Relaxed structures: In4N3As

Biaxial strain was applied to In4N3As in the (010) plane. Positive strain is tensile. Indices refer to the conventional cell of the ordered crystal (Amm2). The atoms and the rest of the lattice relaxed, so that the only stress is the imposed one.

In4N3As (Amm2), -2% biaxial strain in the (010) plane, relaxed in PBE (VASP):
{"group": "Amm2", "cell": {"a": 3.635, "b": 7.757, "c": 10.584}, "sites": [["As", "2b", 0.5, 0, 0.3623], ["In", "2a", 0, 0, 0.0035], ["In", "2a", 0, 0, 0.5279], ["In", "4e", 0.5, 0.2195, 0.7406], ["N", "2b", 0.5, 0, 0.8767], ["N", "4d", 0, 0.2483, 0.6242]]}

In4N3As (Amm2), -1% biaxial strain in the (010) plane, relaxed in PBE (VASP):
{"group": "Amm2", "cell": {"a": 3.672, "b": 7.687, "c": 10.692}, "sites": [["As", "2b", 0.5, 0, 0.3658], ["In", "2a", 0, 0, 0.0011], ["In", "2a", 0, 0, 0.5283], ["In", "4e", 0.5, 0.2214, 0.7397], ["N", "2b", 0.5, 0, 0.8756], ["N", "4d", 0, 0.2497, 0.6249]]}

In4N3As (Amm2), +1% biaxial strain in the (010) plane, relaxed in PBE (VASP):
{"group": "Amm2", "cell": {"a": 3.746, "b": 7.561, "c": 10.908}, "sites": [["As", "2b", 0.5, 0, 0.3712], ["In", "2a", 0, 0, 0.5283], ["In", "2a", 0, 0, 0.9976], ["In", "4e", 0.5, 0.2244, 0.7384], ["N", "2b", 0.5, 0, 0.8741], ["N", "4d", 0, 0.2483, 0.1261]]}

In4N3As (Amm2), +2% biaxial strain in the (010) plane, relaxed in PBE (VASP):
{"group": "Amm2", "cell": {"a": 3.783, "b": 7.505, "c": 11.016}, "sites": [["As", "2b", 0.5, 0, 0.3734], ["In", "2a", 0, 0, 0.5281], ["In", "2a", 0, 0, 0.9963], ["In", "4e", 0.5, 0.2257, 0.7378], ["N", "2b", 0.5, 0, 0.8735], ["N", "4d", 0, 0.2475, 0.1265]]}

In4N3As (Amm2), +2% biaxial strain in the (010) plane, other dimensions held, relaxed in PBE (VASP):
{"group": "Amm2", "cell": {"a": 3.783, "b": 7.621, "c": 11.016}, "sites": [["As", "2b", 0.5, 0, 0.3715], ["In", "2a", 0, 0, 0.5281], ["In", "2a", 0, 0, 0.9972], ["In", "4e", 0.5, 0.2247, 0.7384], ["N", "2b", 0.5, 0, 0.8736], ["N", "4d", 0, 0.2497, 0.1263]]}
